Computed properties of MgCdInGa3O8 (R3m)

MgCdInGa3O8 was built from MgCdGa4O8 (F-43m; itself made from CdGa2O4 by substitution) by replacing 25% of the Ga by Al in an ordered pattern, then replacing Al by In.

Method
We optimised the atoms and lattice with plane-wave PBEsol in VASP, keeping the symmetry. We then ran the hybrid HSE06@PBE (GPAW) on the result. For comparison we relaxed it with the machine-learned potential SevenNet-l3i5.

Computing times, on virtual CPUs of a shared server
Method | k-points | One run
PBEsol (VASP) | 6×6×6 | not given
HSE06@PBE (GPAW) | 3×3×3 | 2.7 min on 4 CPUs
SevenNet-l3i5 | n/a | under 1 s on 1 CPU
One run is the wall time to compute the 14-atom cell from scratch, at fixed geometry with those k-points, plus any analysis of its bands, orbitals and charges, which differs between methods.

Structure
The crystal is trigonal (R3m). Its primitive cell in POSCAR format:
MgCdInGa3O8
1.0
-3.0285 4.2829 3.0285
0 -0.0914 6.1863
3.0285 4.2829 3.0285
O Mg In Ga Cd
8 1 1 3 1
Direct
0.6743 0.0855 0.1201
0.6266 0.654 0.6266
0.6358 0.0927 0.6358
0.6266 0.654 0.0927
0.1084 0.6748 0.1084
0.1201 0.0855 0.6743
0.0927 0.654 0.6266
0.1201 0.0855 0.1201
0.4974 0.5078 0.4974
0.8749 0.3754 0.8749
0.8743 0.8744 0.3769
0.8743 0.8744 0.8743
0.3769 0.8744 0.8743
0.2474 0.2576 0.2474

Mg has 4 O at 2.01 to 2.12 Å; Cd has 4 O at 2.13 Å; In has 6 O at 2.15 to 2.16 Å.

Properties
Property | Method and value
Band gap (eV) | PBEsol gives 1.90, HSE06@PBE gives 3.49
Formation energy (eV/atom) | PBEsol gives −1.907, SevenNet-l3i5 gives −1.801
Volume per atom (Å³) | PBEsol gives 11.58, SevenNet-l3i5 gives 12.02
Bulk modulus (GPa) | SevenNet-l3i5 gives 150
Harmonic-mean electron mass (m_e) | PBEsol gives 0.225

In PBEsol the gap is nearly direct; the valence edge is mainly O p.

Stability
At 0 K, SevenNet-l3i5 finds no imaginary vibration at the zone centre.